Orthorhombic La2GaSi2 from first principles

This crystal was modelled from La2InSi2 (Immm) by replacing In by Ga.

Method
We optimised the atoms and lattice with plane-wave r2SCAN, keeping the symmetry. For comparison we relaxed it with PBEsol.

Computing times, on virtual CPUs of a shared AMD EPYC server
Method | k-points | One run
r2SCAN | 11×11×11 | 73 s on 1 CPU
PBEsol | 11×11×11 | 54 s on 1 CPU
r2SCAN+D3(BJ) | 11×11×11 | 40 s on 1 CPU
HSE06 | 9×9×9 | 35 s on 8 CPUs
HSE03+SOC | 9×9×9 | 2.4 min on 16 CPUs
One run is the wall time to compute the 5-atom cell from scratch, at fixed geometry with those k-points, plus any analysis of its bands, orbitals and charges, which differs between methods.

The plasma energy is the unscreened one, from the bands' slopes on the Fermi surface, which was sampled on a fine grid of its own, and not on the k-mesh. It is not the plasmon's energy, which is shifted by transitions between bands. Among metals that have been measured, Drude fits to optical data mostly come within 10% of such values for simple and noble metals. They are up to about 40% lower for transition metals and their compounds, and lower still for strongly correlated ones. The mean over directions is a root mean square. The resistivity is only the part that phonons cause in a perfect, ordered crystal, by the Boltzmann equation with harmonic phonons and no thermal expansion. In tests, half of 74 compounds measured 1.1 to 2 times r2SCAN's value, or 1.2 to 2.1 times PBEsol's, in part from their defects. A quarter measured more, carbides often several times as much, and a few about a third less than was computed. The mean over directions is the inverse of the mean conductivity, and is near a polycrystal's value.

Properties
Method | Formation energy (eV/atom) | Volume per atom (Å³) | Resistivity from phonons at 300 K (mean over directions), in μΩ cm | Drude plasma energy (mean over directions), in eV
r2SCAN | −0.679 | 23.74 | 64.4 | 3.66
PBEsol | −0.672 | 22.65 | 68.6 | 3.64

It has no band gap in r2SCAN. It has none in HSE06 or HSE03+SOC either.

Stability
At 0 K, r2SCAN finds no imaginary vibration in a supercell of 320 atoms.

Structure
{"space_group": "Immm (No. 71)", "abc_angstrom": [4.296, 5.928, 9.323], "angles": [90, 90, 90], "sites": [["Si", "4g", 0, 0.2975, 0], ["Ga", "2b", 0.5, 0, 0], ["La", "4i", 0, 0, 0.2868]]}